Crystal record: Hf2Zr2Nb2C3N3 (Pm)

Hf2Zr2Nb2C3N3 was modelled from Hf4Nb2C3N3 (Pm; itself made from HfN by substitution) by replacing 50% of the Hf by Zr in an ordered pattern.

Structure relaxed by PBEsol in the program VASP. Relaxed separately: the machine-learned potential PET-OMat-S.

Computing times, on virtual CPUs of a shared server
Method | k-points | One run
PBEsol (VASP) | 6×10×4 | 3.6 min on 4 CPUs
r2SCAN+rVV10 (VASP) | 6×10×4 | 4.4 min on 8 CPUs
PET-OMat-S | n/a | under 1 s on 1 CPU
One run is the wall time to compute the 12-atom cell from scratch, at fixed geometry with those k-points, plus any analysis of its bands, orbitals and charges, which differs between methods.

The density of states is a broadened average over interpolated bands, and can be 20% or more from the value at the Fermi level itself. The formation energy's elemental references include diamond-cubic C.

data_Hf2Zr2Nb2C3N3
_symmetry_space_group_name_H-M 'Pm'
_symmetry_Int_Tables_number 6
_cell_length_a 5.565
_cell_length_b 3.202
_cell_length_c 7.794
_cell_angle_alpha 90
_cell_angle_beta 90.03
_cell_angle_gamma 90
loop_
_atom_site_label
_atom_site_fract_x
_atom_site_fract_y
_atom_site_fract_z
C1 0.3357 0 0.83
C2 0.8318 0.5 0.8266
C3 0.5034 0.5 0.5037
N1 0.9958 0 0.4983
N2 0.1638 0.5 0.1692
N3 0.6698 0 0.1699
Nb1 0.6583 0 0.6671
Nb2 0.1755 0.5 0.6684
Zr1 0.0011 0 0.9911
Hf1 0.4992 0.5 0.9934
Hf2 0.8312 0.5 0.3412
Zr2 0.3344 0 0.341

Formation energy (eV/atom): PBEsol gives −1.375, PET-OMat-S gives −1.268
Volume per atom (Å³): PBEsol gives 11.57, PET-OMat-S gives 11.95
Bulk modulus (GPa): PET-OMat-S gives 248
Density of states within 0.4 eV of E_F (states/eV per atom): PBEsol gives 0.27

It has no band gap in PBEsol.

At 0 K, PET-OMat-S finds no imaginary vibration in a supercell of 24 atoms. Its PBEsol energy of mixing from Hf4Nb2C3N3 and Zr4Nb2C3N3 in the Pm structure is +3 meV/atom.